Relaxed structures: SrMgGa4

In SrMgGa4, every Ga atom was replaced by Al, Si or Ge. Each began in the structure of SrMgGa4, and the atoms and the lattice relaxed within its symmetry.

SrMgGa4 (P-6m2), relaxed in PBEsol (VASP):
{"group": "P-6m2", "cell": {"a": 4.414, "c": 7.328}, "sites": [["Ga", "2h", "1/3", "2/3", 0.2444], ["Ga", "2i", "2/3", "1/3", 0.3118], ["Mg", "1b", 0, 0, 0.5], ["Sr", "1a", 0, 0, 0]]}

SrMgGa4 (P-6m2), relaxed in LDA (GPAW):
{"group": "P-6m2", "cell": {"a": 4.379, "c": 7.219}, "sites": [["Ga", "2h", "1/3", "2/3", 0.2384], ["Ga", "2i", "2/3", "1/3", 0.3113], ["Mg", "1b", 0, 0, 0.5], ["Sr", "1a", 0, 0, 0]]}

SrMgGa4 (P-6m2), relaxed in vdW-DF-cx (SIESTA):
{"group": "P-6m2", "cell": {"a": 4.467, "c": 7.377}, "sites": [["Ga", "2h", "1/3", "2/3", 0.2395], ["Ga", "2i", "2/3", "1/3", 0.3106], ["Mg", "1b", 0, 0, 0.5], ["Sr", "1a", 0, 0, 0]]}

SrMgAl4 (P6/mmm), relaxed in PBEsol (VASP) (doubtful: two programs disagree under PBEsol):
{"group": "P6/mmm", "cell": {"a": 4.622, "c": 7.117}, "sites": [["Al", "4h", "1/3", "2/3", 0.297], ["Mg", "1b", 0, 0, 0.5], ["Sr", "1a", 0, 0, 0]]}

SrMgAl4 (P6/mmm), relaxed in LDA (GPAW):
{"group": "P6/mmm", "cell": {"a": 4.575, "c": 7.047}, "sites": [["Al", "4h", "1/3", "2/3", 0.2958], ["Mg", "1b", 0, 0, 0.5], ["Sr", "1a", 0, 0, 0]]}

SrMgAl4 (P6/mmm), relaxed in vdW-DF-cx (SIESTA):
{"group": "P6/mmm", "cell": {"a": 4.649, "c": 7.155}, "sites": [["Al", "4h", "1/3", "2/3", 0.2935], ["Mg", "1b", 0, 0, 0.5], ["Sr", "1a", 0, 0, 0]]}

SrMgSi4 (P6/mmm), relaxed in LDA (GPAW):
{"group": "P6/mmm", "cell": {"a": 4.434, "c": 6.55}, "sites": [["Mg", "1b", 0, 0, 0.5], ["Si", "4h", "1/3", "2/3", 0.3127], ["Sr", "1a", 0, 0, 0]]}

SrMgSi4 (P6/mmm), relaxed in vdW-DF-cx (SIESTA):
{"group": "P6/mmm", "cell": {"a": 4.53, "c": 6.619}, "sites": [["Mg", "1b", 0, 0, 0.5], ["Si", "4h", "1/3", "2/3", 0.3108], ["Sr", "1a", 0, 0, 0]]}

SrMgGe4 (P6/mmm), relaxed in PBEsol (VASP):
{"group": "P6/mmm", "cell": {"a": 4.717, "c": 6.697}, "sites": [["Ge", "4h", "1/3", "2/3", 0.3026], ["Mg", "1b", 0, 0, 0.5], ["Sr", "1a", 0, 0, 0]]}

SrMgGe4 (P6/mmm), relaxed in LDA (GPAW):
{"group": "P6/mmm", "cell": {"a": 4.668, "c": 6.616}, "sites": [["Ge", "4h", "1/3", "2/3", 0.3013], ["Mg", "1b", 0, 0, 0.5], ["Sr", "1a", 0, 0, 0]]}

SrMgGe4 (P6/mmm), relaxed in vdW-DF-cx (SIESTA):
{"group": "P6/mmm", "cell": {"a": 4.78, "c": 6.725}, "sites": [["Ge", "4h", "1/3", "2/3", 0.2975], ["Mg", "1b", 0, 0, 0.5], ["Sr", "1a", 0, 0, 0]]}

SrMgAl4 (P6/mmm), held on the lattice of SrMgGa4, relaxed in r2SCAN (VASP):
{"group": "P6/mmm", "cell": {"a": 4.388, "c": 7.613}, "sites": [["Al", "4h", "1/3", "2/3", 0.2985], ["Mg", "1b", 0, 0, 0.5], ["Sr", "1a", 0, 0, 0]]}

SrMgAl4 (P6/mmm), held on the lattice of SrMgGa4, relaxed in PBEsol (VASP):
{"group": "P6/mmm", "cell": {"a": 4.415, "c": 7.327}, "sites": [["Al", "4h", "1/3", "2/3", 0.2928], ["Mg", "1b", 0, 0, 0.5], ["Sr", "1a", 0, 0, 0]]}

SrMgAl4 (P6/mmm), held on the lattice of SrMgGa4, relaxed in LDA (GPAW):
{"group": "P6/mmm", "cell": {"a": 4.378, "c": 7.219}, "sites": [["Al", "4h", "1/3", "2/3", 0.2921], ["Mg", "1b", 0, 0, 0.5], ["Sr", "1a", 0, 0, 0]]}

SrMgAl4 (P6/mmm), held on the lattice of SrMgGa4, relaxed in vdW-DF-cx (SIESTA):
{"group": "P6/mmm", "cell": {"a": 4.467, "c": 7.376}, "sites": [["Al", "4h", "1/3", "2/3", 0.2893], ["Mg", "1b", 0, 0, 0.5], ["Sr", "1a", 0, 0, 0]]}
